Crystal record: YPdSi (P63/mmc)

YPdSi was derived from YCuSi (P63/mmc) by replacing Cu by Pd.

Method
Structure relaxed by PBEsol in our DFT code. Relaxed separately: the hybrid HSE06 (our DFT code), the machine-learned potential PET-OMat-S and OFR2 (VASP).

Computing times, on virtual CPUs of a shared AMD EPYC server
Method | k-points | One run
PBEsol (our DFT code) | 10×10×5 | 19 s on 1 CPU
OFR2 (VASP) | 10×10×5 | not given
r2SCAN (our DFT code) | 10×10×5 | 21 s on 1 CPU
HSE06 (our DFT code) | 8×8×4 | 32 s on 4 CPUs
PET-OMat-S | n/a | under 1 s on 1 CPU
One run is the wall time to compute the 6-atom cell from scratch, at fixed geometry with those k-points, plus any analysis of its bands, orbitals and charges, which differs between methods.

A machine-learned potential finds that this structure, once disturbed, distorts and gains at least 53 meV per atom. HSE06 tends to make a metal's bands too wide and its moments too large, so a GGA is often nearer to measurement. OFR2 is an orbital-free form of r2SCAN, made for metals, which takes the density's Laplacian in place of the kinetic energy density. The density of states is a broadened average over interpolated bands, and can be 20% or more from the value at the Fermi level itself.

Structure
The crystal is hexagonal (P63/mmc). Its primitive cell in fractional coordinates:
a, b, c = 4.265, 4.265, 7.154 Å; α, β, γ = 90°, 90°, 120°
Si 0.3333 0.6667 0.75
Si 0.6667 0.3333 0.25
Pd 0.3333 0.6667 0.25
Pd 0.6667 0.3333 0.75
Y 0 0 0
Y 0 0 0.5

Stability
At 0 K, PBEsol finds no imaginary vibration at the zone centre, though PET-OMat-S finds it unstable, with imaginary vibration at the zone centre (down to 34i cm⁻¹).

Properties
Property | PBEsol | HSE06 | PET-OMat-S | OFR2
Formation energy (eV/atom) | −0.987 | −1.066 | −0.946 | −0.958
Volume per atom (Å³) | 18.78 | 19.30 | 19.81 | 19.25
Bulk modulus (GPa) | 108 | 95 | 90 | n/a
Density of states at E_F (states/eV per atom) | 0.63 | 0.68 | n/a | 0.86
Shear modulus (GPa) | 48 | 39 | 32 | n/a
Debye temperature from elasticity (K) | 339 | 307 | 278 | n/a
Highest phonon at Γ (cm⁻¹) | 316 | 304 | 307 | n/a

It has no band gap in PBEsol, and the states at the Fermi level are mainly Si p and Y d. It has none in HSE06 either.